Relaxed structures: ZrRu2Si

A uniaxial stress strained ZrRu2Si along [001]. Positive strain is tensile. Indices refer to the conventional cell of the ordered crystal (Fm-3m). The atoms and the rest of the lattice relaxed, so that the only stress is the imposed one.

ZrRu2Si (Fm-3m), relaxed in vdW-DF-cx (VASP):
{"group": "Fm-3m", "cell": {"a": 6.164}, "sites": [["Ru", "8c", 0.25, 0.25, 0.25], ["Si", "4b", 0, 0, 0.5], ["Zr", "4a", 0, 0, 0]]}

ZrRu2Si (Fm-3m), relaxed in BLYP (SIESTA):
{"group": "Fm-3m", "cell": {"a": 6.322}, "sites": [["Ru", "8c", 0.25, 0.25, 0.25], ["Si", "4b", 0, 0, 0.5], ["Zr", "4a", 0, 0, 0]]}

ZrRu2Si (Fm-3m), -1% uniaxial strain along [001], relaxed in r2SCAN (VASP):
{"group": "I4/mmm", "cell": {"a": 4.381, "c": 6.119}, "sites": [["Ru", "4d", 0, 0.5, 0.25], ["Si", "2b", 0, 0, 0.5], ["Zr", "2a", 0, 0, 0]]}

ZrRu2Si (Fm-3m), -1% uniaxial strain along [001], relaxed in PBEsol (Quantum ESPRESSO):
{"group": "I4/mmm", "cell": {"a": 4.356, "c": 6.082}, "sites": [["Ru", "4d", 0, 0.5, 0.25], ["Si", "2b", 0, 0, 0.5], ["Zr", "2a", 0, 0, 0]]}

ZrRu2Si (Fm-3m), -1% uniaxial strain along [001], relaxed in vdW-DF-cx (VASP):
{"group": "I4/mmm", "cell": {"a": 4.37, "c": 6.102}, "sites": [["Ru", "4d", 0, 0.5, 0.25], ["Si", "2b", 0, 0, 0.5], ["Zr", "2a", 0, 0, 0]]}

ZrRu2Si (Fm-3m), -1% uniaxial strain along [001], relaxed in BLYP (SIESTA):
{"group": "I4/mmm", "cell": {"a": 4.482, "c": 6.259}, "sites": [["Ru", "4d", 0, 0.5, 0.25], ["Si", "2b", 0, 0, 0.5], ["Zr", "2a", 0, 0, 0]]}

ZrRu2Si (Fm-3m), -2% uniaxial strain along [001], relaxed in r2SCAN (VASP):
{"group": "I4/mmm", "cell": {"a": 4.392, "c": 6.057}, "sites": [["Ru", "4d", 0, 0.5, 0.25], ["Si", "2b", 0, 0, 0.5], ["Zr", "2a", 0, 0, 0]]}

ZrRu2Si (Fm-3m), -2% uniaxial strain along [001], relaxed in PBEsol (Quantum ESPRESSO):
{"group": "I4/mmm", "cell": {"a": 4.367, "c": 6.021}, "sites": [["Ru", "4d", 0, 0.5, 0.25], ["Si", "2b", 0, 0, 0.5], ["Zr", "2a", 0, 0, 0]]}

ZrRu2Si (Fm-3m), -2% uniaxial strain along [001], relaxed in vdW-DF-cx (VASP):
{"group": "I4/mmm", "cell": {"a": 4.382, "c": 6.041}, "sites": [["Ru", "4d", 0, 0.5, 0.25], ["Si", "2b", 0, 0, 0.5], ["Zr", "2a", 0, 0, 0]]}

ZrRu2Si (Fm-3m), -2% uniaxial strain along [001], relaxed in BLYP (SIESTA):
{"group": "I4/mmm", "cell": {"a": 4.494, "c": 6.196}, "sites": [["Ru", "4d", 0, 0.5, 0.25], ["Si", "2b", 0, 0, 0.5], ["Zr", "2a", 0, 0, 0]]}

ZrRu2Si (Fm-3m), -3% uniaxial strain along [001], relaxed in r2SCAN (VASP):
{"group": "I4/mmm", "cell": {"a": 4.404, "c": 5.995}, "sites": [["Ru", "4d", 0, 0.5, 0.25], ["Si", "2b", 0, 0, 0.5], ["Zr", "2a", 0, 0, 0]]}

ZrRu2Si (Fm-3m), -3% uniaxial strain along [001], relaxed in PBEsol (Quantum ESPRESSO):
{"group": "I4/mmm", "cell": {"a": 4.379, "c": 5.96}, "sites": [["Ru", "4d", 0, 0.5, 0.25], ["Si", "2b", 0, 0, 0.5], ["Zr", "2a", 0, 0, 0]]}

ZrRu2Si (Fm-3m), -3% uniaxial strain along [001], relaxed in vdW-DF-cx (VASP):
{"group": "I4/mmm", "cell": {"a": 4.394, "c": 5.979}, "sites": [["Ru", "4d", 0, 0.5, 0.25], ["Si", "2b", 0, 0, 0.5], ["Zr", "2a", 0, 0, 0]]}

ZrRu2Si (Fm-3m), -3% uniaxial strain along [001], relaxed in BLYP (SIESTA):
{"group": "I4/mmm", "cell": {"a": 4.506, "c": 6.132}, "sites": [["Ru", "4d", 0, 0.5, 0.25], ["Si", "2b", 0, 0, 0.5], ["Zr", "2a", 0, 0, 0]]}

ZrRu2Si (Fm-3m), -3% uniaxial strain along [001], other dimensions held, relaxed in r2SCAN (VASP):
{"group": "I4/mmm", "cell": {"a": 4.37, "c": 5.995}, "sites": [["Ru", "4d", 0, 0.5, 0.25], ["Si", "2b", 0, 0, 0.5], ["Zr", "2a", 0, 0, 0]]}

ZrRu2Si (Fm-3m), -3% uniaxial strain along [001], other dimensions held, relaxed in PBEsol (Quantum ESPRESSO):
{"group": "I4/mmm", "cell": {"a": 4.344, "c": 5.96}, "sites": [["Ru", "4d", 0, 0.5, 0.25], ["Si", "2b", 0, 0, 0.5], ["Zr", "2a", 0, 0, 0]]}

ZrRu2Si (Fm-3m), -3% uniaxial strain along [001], other dimensions held, relaxed in vdW-DF-cx (VASP):
{"group": "I4/mmm", "cell": {"a": 4.359, "c": 5.979}, "sites": [["Ru", "4d", 0, 0.5, 0.25], ["Si", "2b", 0, 0, 0.5], ["Zr", "2a", 0, 0, 0]]}

ZrRu2Si (Fm-3m), -3% uniaxial strain along [001], other dimensions held, relaxed in BLYP (SIESTA):
{"group": "I4/mmm", "cell": {"a": 4.47, "c": 6.132}, "sites": [["Ru", "4d", 0, 0.5, 0.25], ["Si", "2b", 0, 0, 0.5], ["Zr", "2a", 0, 0, 0]]}
